Relaxed structures: LaNi2Ge2

In LaNi2Ge2, every Ni atom was replaced by Fe, Rh or Pd. Each began in the structure of LaNi2Ge2, and the atoms and the lattice relaxed within its symmetry.

LaNi2Ge2 (I4/mmm), relaxed in LDA (VASP):
{"group": "I4/mmm", "cell": {"a": 4.133, "c": 9.693}, "sites": [["Ge", "4e", 0, 0, 0.3646], ["La", "2a", 0, 0, 0], ["Ni", "4d", 0, 0.5, 0.25]]}

LaNi2Ge2 (I4/mmm), relaxed in r2SCAN+rVV10 (VASP):
{"group": "I4/mmm", "cell": {"a": 4.177, "c": 9.85}, "sites": [["Ge", "4e", 0, 0, 0.3639], ["La", "2a", 0, 0, 0], ["Ni", "4d", 0, 0.5, 0.25]]}

LaRh2Ge2 (I4/mmm), relaxed in LDA (VASP):
{"group": "I4/mmm", "cell": {"a": 4.129, "c": 10.519}, "sites": [["Ge", "4e", 0, 0, 0.3734], ["La", "2a", 0, 0, 0], ["Rh", "4d", 0, 0.5, 0.25]]}

LaRh2Ge2 (I4/mmm), relaxed in PBE (CP2K):
{"group": "I4/mmm", "cell": {"a": 4.23, "c": 10.751}, "sites": [["Ge", "4e", 0, 0, 0.3726], ["La", "2a", 0, 0, 0], ["Rh", "4d", 0, 0.5, 0.25]]}

LaPd2Ge2 (I4/mmm), relaxed in LDA (VASP):
{"group": "I4/mmm", "cell": {"a": 4.313, "c": 10.012}, "sites": [["Ge", "4e", 0, 0, 0.3757], ["La", "2a", 0, 0, 0], ["Pd", "4d", 0, 0.5, 0.25]]}

LaPd2Ge2 (I4/mmm), relaxed in r2SCAN+rVV10 (VASP):
{"group": "I4/mmm", "cell": {"a": 4.37, "c": 10.111}, "sites": [["Ge", "4e", 0, 0, 0.3759], ["La", "2a", 0, 0, 0], ["Pd", "4d", 0, 0.5, 0.25]]}

LaRh2Ge2 (I4/mmm), held on the lattice of LaNi2Ge2, relaxed in PBEsol (Quantum ESPRESSO):
{"group": "I4/mmm", "cell": {"a": 4.153, "c": 9.783}, "sites": [["Ge", "4e", 0, 0, 0.376], ["La", "2a", 0, 0, 0], ["Rh", "4d", 0, 0.5, 0.25]]}

LaRh2Ge2 (I4/mmm), held on the lattice of LaNi2Ge2, relaxed in LDA (VASP):
{"group": "I4/mmm", "cell": {"a": 4.133, "c": 9.693}, "sites": [["Ge", "4e", 0, 0, 0.3759], ["La", "2a", 0, 0, 0], ["Rh", "4d", 0, 0.5, 0.25]]}

LaRh2Ge2 (I4/mmm), held on the lattice of LaNi2Ge2, relaxed in PBE (CP2K):
{"group": "I4/mmm", "cell": {"a": 4.23, "c": 9.998}, "sites": [["Ge", "4e", 0, 0, 0.3755], ["La", "2a", 0, 0, 0], ["Rh", "4d", 0, 0.5, 0.25]]}
